Relaxed structures: Ca4Al6O13

The amount of N in Ca4Al6O13 was varied, by putting it in place of one O atom (3-fold site) in cells of 46 and 23 atoms. In each cell the atoms and the lattice relaxed.

N substituting for O (3-fold site) in Ca4Al6O13 (I-43m), 3.85% N, spin-polarized, relaxed in PBEsol (Quantum ESPRESSO):
46
Lattice="0.0214 8.8005 0.0214 8.807 0.0214 -0.028 0.028 -0.0214 -8.807" pbc="T T T"
Al 6.653 4.411 -8.81
Al 4.439 6.595 -8.784
O 5.72 3.139 -8.033
O 3.25 5.573 -7.966
N 1.173 3.453 -7.662
O 3.648 1.272 -7.627
O 7.61 5.208 -7.564
Ca 7.469 7.438 -7.484
O 5.228 7.567 -7.538
Ca 1.41 1.134 -7.425
Al 4.422 0.04 -6.632
Al 8.807 4.381 -6.565
Ca 5.724 3.069 -5.786
Ca 3.097 5.822 -5.738
O 3.124 8.085 -5.711
O 5.636 0.823 -5.626
O 0.869 5.573 -5.585
O 7.927 3.261 -5.513
O 1.208 1.272 -5.187
O 7.642 7.598 -5.244
Al 2.203 0.04 -4.413
Al 8.771 2.216 -4.374
O 4.409 4.426 -4.426
Al 0.052 6.595 -4.396
Al 6.633 8.781 -4.396
O 7.594 1.176 -3.565
O 1.297 7.567 -3.607
O 3.21 0.823 -3.199
O 8.046 5.687 -3.167
O 5.609 7.935 -3.226
O 0.802 3.139 -3.115
Ca 3.049 3.069 -3.111
Ca 5.795 5.705 -3.04
Al 0.025 4.411 -2.182
Al 4.439 8.781 -2.202
Ca 1.351 7.438 -1.366
Ca 7.504 1.395 -1.331
O 7.576 3.648 -1.259
O 5.27 1.176 -1.241
O 1.271 5.208 -1.225
O 3.591 7.598 -1.193
O 3.322 3.261 -0.908
O 5.668 5.687 -0.79
Al 4.461 2.216 -0.064
Al 2.27 4.381 -0.028
O 8.825 8.763 -0.01

N substituting for O (3-fold site) in Ca4Al6O13 (I-43m), 7.69% N, spin-polarized, relaxed in PBEsol (Quantum ESPRESSO):
23
Lattice="-4.4151 4.3977 4.4608 4.3452 -4.3519 4.3452 4.4608 4.3977 -4.4151" pbc="T T T"
O 1.261 5.211 -1.18
O 3.351 3.281 -0.934
Al 4.487 2.235 -0.086
Al 2.276 4.358 -0.012
O 3.235 5.55 0.883
N 1.125 3.425 1.125
O 3.645 1.364 1.191
O 5.139 -1.224 1.285
O -1.18 5.211 1.261
Ca 1.401 1.107 1.401
Al 4.382 0.093 2.164
Al -0.012 4.358 2.276
O 3.012 -0.628 3.012
Ca 5.667 3.093 2.972
Ca 3.058 -2.912 3.058
O 0.883 5.55 3.235
O -0.934 3.281 3.351
O 1.191 1.364 3.645
Al 2.164 0.093 4.382
O 4.369 4.407 4.369
Al -0.086 2.235 4.487
O 1.285 -1.224 5.139
Ca 2.972 3.093 5.667
